Relaxed structures: Fe3Al

In Fe3Al, one Al atom in 8 was replaced by Li, Co or Cu. All runs used one cell of 32 atoms, in which the atoms and the lattice relaxed.

Li substituting for Al in Fe3Al (Fm-3m), 1 in 8, spin-polarized, relaxed in PBEsol:
{"group": "Fm-3m", "cell": {"a": 11.308}, "sites": [["Al", "4a", 0, 0, 0], ["Al", "24d", 0, 0.25, 0.25], ["Fe", "8c", 0.25, 0.25, 0.25], ["Fe", "24e", 0, 0, 0.248], ["Fe", "32f", 0.1223, 0.1223, 0.3777], ["Fe", "32f", 0.1256, 0.1256, 0.1256], ["Li", "4b", 0, 0, 0.5]]}

Li substituting for Al in Fe3Al (Fm-3m), 1 in 8, spin-polarized, relaxed in r2SCAN (doubtful):
{"group": "Fm-3m", "cell": {"a": 11.566}, "sites": [["Al", "4a", 0, 0, 0], ["Al", "24d", 0, 0.25, 0.25], ["Fe", "8c", 0.25, 0.25, 0.25], ["Fe", "24e", 0, 0, 0.2455], ["Fe", "32f", 0.1215, 0.1215, 0.3785], ["Fe", "32f", 0.1256, 0.1256, 0.1256], ["Li", "4b", 0, 0, 0.5]]}

Co substituting for Al in Fe3Al (Fm-3m), 1 in 8, spin-polarized, relaxed in PBEsol:
{"group": "Fm-3m", "cell": {"a": 11.308}, "sites": [["Al", "4a", 0, 0, 0], ["Al", "24d", 0, 0.25, 0.25], ["Co", "4b", 0, 0, 0.5], ["Fe", "8c", 0.25, 0.25, 0.25], ["Fe", "24e", 0, 0, 0.2481], ["Fe", "32f", 0.1221, 0.1221, 0.3779], ["Fe", "32f", 0.1253, 0.1253, 0.1253]]}

Co substituting for Al in Fe3Al (Fm-3m), 1 in 8, spin-polarized, relaxed in r2SCAN (doubtful):
{"group": "Fm-3m", "cell": {"a": 11.568}, "sites": [["Al", "4a", 0, 0, 0], ["Al", "24d", 0, 0.25, 0.25], ["Co", "4b", 0, 0, 0.5], ["Fe", "8c", 0.25, 0.25, 0.25], ["Fe", "24e", 0, 0, 0.2451], ["Fe", "32f", 0.1203, 0.1203, 0.3797], ["Fe", "32f", 0.1251, 0.1251, 0.1251]]}

Cu substituting for Al in Fe3Al (Fm-3m), 1 in 8, spin-polarized, relaxed in PBEsol:
{"group": "Fm-3m", "cell": {"a": 11.313}, "sites": [["Al", "4a", 0, 0, 0], ["Al", "24d", 0, 0.25, 0.25], ["Cu", "4b", 0, 0, 0.5], ["Fe", "8c", 0.25, 0.25, 0.25], ["Fe", "24e", 0, 0, 0.2492], ["Fe", "32f", 0.1237, 0.1237, 0.3763], ["Fe", "32f", 0.1254, 0.1254, 0.1254]]}

Cu substituting for Al in Fe3Al (Fm-3m), 1 in 8, spin-polarized, relaxed in r2SCAN (doubtful):
{"group": "Fm-3m", "cell": {"a": 11.574}, "sites": [["Al", "4a", 0, 0, 0], ["Al", "24d", 0, 0.25, 0.25], ["Cu", "4b", 0, 0, 0.5], ["Fe", "8c", 0.25, 0.25, 0.25], ["Fe", "24e", 0, 0, 0.2466], ["Fe", "32f", 0.122, 0.122, 0.378], ["Fe", "32f", 0.1252, 0.1252, 0.1252]]}
